Relaxed structures: PdAuNiSn2

In PdAuNiSn2, one Sn atom in 12 (next to 3 Ni and 3 Pd) was replaced by Sb, Pb or Bi. All runs used one cell of 30 atoms, in which the atoms and the lattice relaxed.

PdAuNiSn2 (P3m1), relaxed in r2SCAN:
{"group": "P3m1", "cell": {"a": 4.381, "c": 10.959}, "sites": [["Au", "1c", "2/3", "1/3", 0.4936], ["Au", "1c", "2/3", "1/3", 0.9861], ["Ni", "1a", 0, 0, 0.1164], ["Ni", "1c", "2/3", "1/3", 0.7465], ["Pd", "1a", 0, 0, 0.6185], ["Pd", "1c", "2/3", "1/3", 0.2415], ["Sn", "1a", 0, 0, 0.3639], ["Sn", "1a", 0, 0, 0.8714], ["Sn", "1b", "1/3", "2/3", 0.1407], ["Sn", "1b", "1/3", "2/3", 0.6713]]}

PdAuNiSn2 (P3m1), relaxed in PBEsol:
{"group": "P3m1", "cell": {"a": 4.363, "c": 10.863}, "sites": [["Au", "1c", "2/3", "1/3", 0.0133], ["Au", "1c", "2/3", "1/3", 0.5057], ["Ni", "1a", 0, 0, 0.8834], ["Ni", "1c", "2/3", "1/3", 0.2538], ["Pd", "1a", 0, 0, 0.3815], ["Pd", "1c", "2/3", "1/3", 0.7586], ["Sn", "1a", 0, 0, 0.1283], ["Sn", "1a", 0, 0, 0.6358], ["Sn", "1b", "1/3", "2/3", 0.3297], ["Sn", "1b", "1/3", "2/3", 0.8599]]}

PdAuNiSn2 (P3m1), relaxed in HSE06:
{"group": "P3m1", "cell": {"a": 4.362, "c": 10.991}, "sites": [["Au", "1c", "2/3", "1/3", 0.0128], ["Au", "1c", "2/3", "1/3", 0.5064], ["Ni", "1a", 0, 0, 0.8841], ["Ni", "1c", "2/3", "1/3", 0.2523], ["Pd", "1a", 0, 0, 0.3812], ["Pd", "1c", "2/3", "1/3", 0.7581], ["Sn", "1a", 0, 0, 0.1292], ["Sn", "1a", 0, 0, 0.6366], ["Sn", "1b", "1/3", "2/3", 0.3293], ["Sn", "1b", "1/3", "2/3", 0.86]]}

PdAuNiSn2 (P3m1), relaxed in HSEsol:
{"group": "P3m1", "cell": {"a": 4.318, "c": 10.873}, "sites": [["Au", "1b", "1/3", "2/3", 0.0124], ["Au", "1b", "1/3", "2/3", 0.5059], ["Ni", "1a", 0, 0, 0.8843], ["Ni", "1b", "1/3", "2/3", 0.2522], ["Pd", "1a", 0, 0, 0.3812], ["Pd", "1b", "1/3", "2/3", 0.7578], ["Sn", "1a", 0, 0, 0.1292], ["Sn", "1a", 0, 0, 0.6366], ["Sn", "1c", "2/3", "1/3", 0.3297], ["Sn", "1c", "2/3", "1/3", 0.8608]]}

Sb substituting for Sn (next to 3 Ni and 3 Pd) in PdAuNiSn2 (P3m1), 1 in 12, relaxed in r2SCAN:
{"group": "P31m", "cell": {"a": 7.589, "c": 10.981}, "sites": [["Au", "3c", 0, 0.6607, 0.508], ["Au", "3c", 0, 0.683, 0.0144], ["Ni", "3c", 0, 0.3332, 0.8832], ["Ni", "3c", 0, 0.6614, 0.2535], ["Pd", "3c", 0, 0.3253, 0.3825], ["Pd", "3c", 0, 0.6638, 0.7593], ["Sb", "1a", 0, 0, 0.3076], ["Sn", "1a", 0, 0, 0.8556], ["Sn", "2b", "1/3", "2/3", 0.3366], ["Sn", "2b", "1/3", "2/3", 0.8597], ["Sn", "3c", 0, 0.3305, 0.6367], ["Sn", "3c", 0, 0.3486, 0.1272]]}

Sb substituting for Sn (next to 3 Ni and 3 Pd) in PdAuNiSn2 (P3m1), 1 in 12, relaxed in PBEsol:
{"group": "P31m", "cell": {"a": 7.559, "c": 10.877}, "sites": [["Au", "3c", 0, 0.6616, 0.493], ["Au", "3c", 0, 0.6855, 0.9859], ["Ni", "3c", 0, 0.3327, 0.1167], ["Ni", "3c", 0, 0.6602, 0.7456], ["Pd", "3c", 0, 0.3237, 0.6179], ["Pd", "3c", 0, 0.6626, 0.2408], ["Sb", "1a", 0, 0, 0.6961], ["Sn", "1a", 0, 0, 0.146], ["Sn", "2b", "1/3", "2/3", 0.1386], ["Sn", "2b", "1/3", "2/3", 0.6605], ["Sn", "3c", 0, 0.3308, 0.3637], ["Sn", "3c", 0, 0.3513, 0.8731]]}

Sb substituting for Sn (next to 3 Ni and 3 Pd) in PdAuNiSn2 (P3m1), 1 in 12, relaxed in HSE06:
{"group": "P31m", "cell": {"a": 7.558, "c": 11.0}, "sites": [["Au", "3c", 0, 0.3174, 0.0132], ["Au", "3c", 0, 0.3382, 0.5079], ["Ni", "3c", 0, 0.3379, 0.2526], ["Ni", "3c", 0, 0.6665, 0.8839], ["Pd", "3c", 0, 0.3366, 0.7588], ["Pd", "3c", 0, 0.6747, 0.3819], ["Sb", "1a", 0, 0, 0.3086], ["Sn", "1a", 0, 0, 0.8549], ["Sn", "2b", "1/3", "2/3", 0.3376], ["Sn", "2b", "1/3", "2/3", 0.8601], ["Sn", "3c", 0, 0.6516, 0.1281], ["Sn", "3c", 0, 0.6692, 0.6373]]}

Pb substituting for Sn (next to 3 Ni and 3 Pd) in PdAuNiSn2 (P3m1), 1 in 12, relaxed in r2SCAN:
{"group": "P31m", "cell": {"a": 7.624, "c": 10.948}, "sites": [["Au", "3c", 0, 0.3145, 0.015], ["Au", "3c", 0, 0.3307, 0.5075], ["Ni", "3c", 0, 0.3485, 0.2525], ["Ni", "3c", 0, 0.667, 0.8819], ["Pb", "1a", 0, 0, 0.3126], ["Pd", "3c", 0, 0.3383, 0.7602], ["Pd", "3c", 0, 0.6645, 0.384], ["Sn", "1a", 0, 0, 0.8533], ["Sn", "2b", "1/3", "2/3", 0.3341], ["Sn", "2b", "1/3", "2/3", 0.8615], ["Sn", "3c", 0, 0.6519, 0.1266], ["Sn", "3c", 0, 0.6681, 0.6366]]}

Pb substituting for Sn (next to 3 Ni and 3 Pd) in PdAuNiSn2 (P3m1), 1 in 12, relaxed in PBEsol:
{"group": "P31m", "cell": {"a": 7.591, "c": 10.848}, "sites": [["Au", "3c", 0, 0.3132, 0.9855], ["Au", "3c", 0, 0.3307, 0.4933], ["Ni", "3c", 0, 0.3481, 0.7466], ["Ni", "3c", 0, 0.6675, 0.1179], ["Pb", "1a", 0, 0, 0.6911], ["Pd", "3c", 0, 0.3389, 0.2399], ["Pd", "3c", 0, 0.6661, 0.6165], ["Sn", "1a", 0, 0, 0.1478], ["Sn", "2b", "1/3", "2/3", 0.1371], ["Sn", "2b", "1/3", "2/3", 0.6631], ["Sn", "3c", 0, 0.6501, 0.8735], ["Sn", "3c", 0, 0.6677, 0.3638]]}

Pb substituting for Sn (next to 3 Ni and 3 Pd) in PdAuNiSn2 (P3m1), 1 in 12, relaxed in HSE06:
{"group": "P31m", "cell": {"a": 7.588, "c": 10.984}, "sites": [["Au", "3c", 0, 0.3131, 0.0138], ["Au", "3c", 0, 0.3299, 0.5076], ["Ni", "3c", 0, 0.3496, 0.2513], ["Ni", "3c", 0, 0.667, 0.8825], ["Pb", "1a", 0, 0, 0.3109], ["Pd", "3c", 0, 0.3394, 0.7596], ["Pd", "3c", 0, 0.6652, 0.3838], ["Sn", "1a", 0, 0, 0.8519], ["Sn", "2b", "1/3", "2/3", 0.3359], ["Sn", "2b", "1/3", "2/3", 0.8632], ["Sn", "3c", 0, 0.6508, 0.1271], ["Sn", "3c", 0, 0.6678, 0.6372]]}

Bi substituting for Sn (next to 3 Ni and 3 Pd) in PdAuNiSn2 (P3m1), 1 in 12, relaxed in r2SCAN:
{"group": "P3", "cell": {"a": 7.654, "c": 10.9}, "sites": [["Au", "3d", 0.0025, 0.6712, 0.5083], ["Au", "3d", 0.3248, 0.2831, 0.0201], ["Bi", "1a", 0, 0, 0.2987], ["Ni", "3d", 0.0013, 0.334, 0.8806], ["Ni", "3d", 0.026, 0.659, 0.2543], ["Pd", "3d", 0.0042, 0.6635, 0.7619], ["Pd", "3d", 0.3385, 0.0116, 0.3821], ["Sn", "1a", 0, 0, 0.8524], ["Sn", "1b", "1/3", "2/3", 0.3685], ["Sn", "1b", "1/3", "2/3", 0.8602], ["Sn", "1c", "2/3", "1/3", 0.3115], ["Sn", "1c", "2/3", "1/3", 0.8585], ["Sn", "3d", 0.0438, 0.3825, 0.1226], ["Sn", "3d", 0.3331, 0.0034, 0.6363]]}

Bi substituting for Sn (next to 3 Ni and 3 Pd) in PdAuNiSn2 (P3m1), 1 in 12, relaxed in PBEsol:
{"group": "P3", "cell": {"a": 7.618, "c": 10.792}, "sites": [["Au", "3d", 0.0037, 0.6657, 0.5077], ["Au", "3d", 0.0516, 0.7075, 0.0201], ["Bi", "1b", "1/3", "2/3", 0.292], ["Ni", "3d", 0.3347, 0.0002, 0.8809], ["Ni", "3d", 0.3583, 0.3258, 0.2562], ["Pd", "3d", 0.0082, 0.3302, 0.3812], ["Pd", "3d", 0.3378, 0.3296, 0.7621], ["Sn", "1a", 0, 0, 0.3111], ["Sn", "1a", 0, 0, 0.86], ["Sn", "1b", "1/3", "2/3", 0.8512], ["Sn", "1c", "2/3", "1/3", 0.3731], ["Sn", "1c", "2/3", "1/3", 0.8622], ["Sn", "3d", 0.0024, 0.3329, 0.6357], ["Sn", "3d", 0.3794, 0.0532, 0.1225]]}

Bi substituting for Sn (next to 3 Ni and 3 Pd) in PdAuNiSn2 (P3m1), 1 in 12, relaxed in HSE06:
{"group": "P3", "cell": {"a": 7.614, "c": 10.942}, "sites": [["Au", "3d", 0.0042, 0.6654, 0.5085], ["Au", "3d", 0.0444, 0.6997, 0.0173], ["Bi", "1b", "1/3", "2/3", 0.3003], ["Ni", "3d", 0.3345, 0.0005, 0.8819], ["Ni", "3d", 0.3582, 0.3258, 0.2528], ["Pd", "3d", 0.0057, 0.3288, 0.3826], ["Pd", "3d", 0.3378, 0.3291, 0.7608], ["Sn", "1a", 0, 0, 0.3136], ["Sn", "1a", 0, 0, 0.8597], ["Sn", "1b", "1/3", "2/3", 0.8507], ["Sn", "1c", "2/3", "1/3", 0.3667], ["Sn", "1c", "2/3", "1/3", 0.8617], ["Sn", "3d", 0.0021, 0.3332, 0.6372], ["Sn", "3d", 0.3715, 0.045, 0.124]]}

Bi substituting for Sn (next to 3 Ni and 3 Pd) in PdAuNiSn2 (P3m1), 1 in 12, relaxed in HSEsol:
{"group": "P3", "cell": {"a": 7.532, "c": 10.831}, "sites": [["Au", "3d", 0.0039, 0.6656, 0.5079], ["Au", "3d", 0.0422, 0.6971, 0.0164], ["Bi", "1b", "1/3", "2/3", 0.3005], ["Ni", "3d", 0.3345, 0.0004, 0.8823], ["Ni", "3d", 0.3572, 0.326, 0.2528], ["Pd", "3d", 0.0059, 0.3294, 0.3826], ["Pd", "3d", 0.3379, 0.3289, 0.7604], ["Sn", "1a", 0, 0, 0.3145], ["Sn", "1a", 0, 0, 0.8607], ["Sn", "1b", "1/3", "2/3", 0.8513], ["Sn", "1c", "2/3", "1/3", 0.3665], ["Sn", "1c", "2/3", "1/3", 0.8627], ["Sn", "3d", 0.0022, 0.3332, 0.6373], ["Sn", "3d", 0.3692, 0.0432, 0.1244]]}
